Tetragonal CaZn2GaSi from first principles

CaZn2GaSi was built from SrZn2GaSi (I4mm) by replacing Sr by Ca.

We optimised the atoms and lattice with plane-wave PBEsol in our DFT code, keeping the symmetry. For comparison we relaxed it with the hybrid HSE06 (our DFT code), the machine-learned potential PET-OMat-S and r2SCAN (our DFT code).

Computing times, on virtual CPUs of a shared AMD EPYC server
Method | k-points | One run
PBEsol (our DFT code) | 10×10×10 | 28 s on 1 CPU
r2SCAN (our DFT code) | 10×10×10 | 34 s on 1 CPU
r2SCAN+SOC (VASP) | 10×10×10 | not given
TM (VASP) | 10×10×10 | not given
HSE06 (our DFT code) | 8×8×8 | 51 s on 4 CPUs
RPA@r2SCAN (VASP) | n/a | not given
PET-OMat-S | n/a | under 1 s on 1 CPU
One run is the wall time to compute the 5-atom cell from scratch, at fixed geometry with those k-points, plus any analysis of its bands, orbitals and charges, which differs between methods. The RPA's time for a cell covers about twenty starts of its program, on the primitive cell and several k-meshes, which count as one run.

HSE06 tends to make a metal's bands too wide and its moments too large, so a GGA is often nearer to measurement. The density of states is a broadened average over interpolated bands, and can be 20% or more from the value at the Fermi level itself.

The crystal is tetragonal (I4mm). Its primitive cell in fractional coordinates:
a, b, c = 4.097, 4.097, 6.043 Å; α, β, γ = 109.81°, 70.19°, 90°
Si 0.612 0.388 0.7761
Zn 0.7465 0.7535 0.507
Zn 0.2465 0.2535 0.507
Ga 0.3859 0.6141 0.2282
Ca 0.0015 0.9985 0.997

At 0 K, PBEsol finds no imaginary vibration at the zone centre. The RPA's numerical error is about 5 meV per atom in a crystal with a clear gap and 15 in one without, or at times three times that, so it doesn't resolve smaller differences. In RPA@r2SCAN (VASP), at the PBEsol geometry and so with some strain energy, this crystal's formation energy from the elements is −0.324 eV/atom.

Property | Method and value
Formation energy (eV/atom) | PBEsol gives −0.372, HSE06 gives −0.349, PET-OMat-S gives −0.343, r2SCAN gives −0.396
Volume per atom (Å³) | PBEsol gives 17.80, HSE06 gives 18.70, PET-OMat-S gives 18.73, r2SCAN gives 18.19
Bulk modulus (GPa) | PBEsol gives 73, HSE06 gives 67, PET-OMat-S gives 62, r2SCAN gives 73
Density of states at E_F (states/eV per atom) | PBEsol gives 0.20, HSE06 gives 0.17, r2SCAN gives 0.20
Shear modulus (GPa) | PBEsol gives 51, HSE06 gives 53, PET-OMat-S gives 42, r2SCAN gives 53
Debye temperature from elasticity (K) | PBEsol gives 401, HSE06 gives 410, PET-OMat-S gives 369, r2SCAN gives 412
Highest phonon at Γ (cm⁻¹) | PBEsol gives 357, HSE06 gives 350, PET-OMat-S gives 334, r2SCAN gives 353

It has no band gap in PBEsol. It has none in HSE06 either.